Relaxed structures: Hf3Zr3Al2N2

Biaxial strain was applied to Hf3Zr3Al2N2 in the (100) plane. Positive strain is tensile. Indices refer to the conventional cell of the ordered crystal (Amm2). The atoms and the rest of the lattice relaxed, so that the only stress is the imposed one.

Hf3Zr3Al2N2 (Amm2), +1.2% biaxial strain in the (100) plane, relaxed in PBEsol (VASP):
{"group": "Amm2", "cell": {"a": 8.806, "b": 3.35, "c": 11.505}, "sites": [["Al", "2a", 0, 0, 0.2515], ["Al", "2b", 0.5, 0, 0.7452], ["Hf", "2b", 0.5, 0, 0.0448], ["Hf", "4c", 0.2081, 0, 0.6252], ["N", "4c", 0.2512, 0, 0.0029], ["Zr", "2a", 0, 0, 0.9559], ["Zr", "4c", 0.2941, 0, 0.3733]]}

Hf3Zr3Al2N2 (Amm2), +2.4% biaxial strain in the (100) plane, relaxed in PBEsol (VASP):
{"group": "Amm2", "cell": {"a": 8.736, "b": 3.39, "c": 11.641}, "sites": [["Al", "2a", 0, 0, 0.2522], ["Al", "2b", 0.5, 0, 0.7443], ["Hf", "2b", 0.5, 0, 0.0465], ["Hf", "4c", 0.2063, 0, 0.6239], ["N", "4c", 0.2511, 0, 0.003], ["Zr", "2a", 0, 0, 0.9542], ["Zr", "4c", 0.2958, 0, 0.3745]]}

Hf3Zr3Al2N2 (Amm2), +3.6% biaxial strain in the (100) plane, relaxed in PBEsol (VASP):
{"group": "Amm2", "cell": {"a": 8.671, "b": 3.43, "c": 11.778}, "sites": [["Al", "2a", 0, 0, 0.2528], ["Al", "2b", 0.5, 0, 0.7436], ["Hf", "2b", 0.5, 0, 0.048], ["Hf", "4c", 0.2046, 0, 0.6226], ["N", "4c", 0.2511, 0, 0.0031], ["Zr", "2a", 0, 0, 0.9527], ["Zr", "4c", 0.2973, 0, 0.3757]]}

Hf3Zr3Al2N2 (Amm2), +3.6% biaxial strain in the (100) plane, other dimensions held, relaxed in PBEsol (VASP):
{"group": "Amm2", "cell": {"a": 8.879, "b": 3.43, "c": 11.778}, "sites": [["Al", "2a", 0, 0, 0.252], ["Al", "2b", 0.5, 0, 0.7443], ["Hf", "2b", 0.5, 0, 0.0451], ["Hf", "4c", 0.2076, 0, 0.6226], ["N", "4c", 0.2513, 0, 0.0032], ["Zr", "2a", 0, 0, 0.9558], ["Zr", "4c", 0.2947, 0, 0.3756]]}
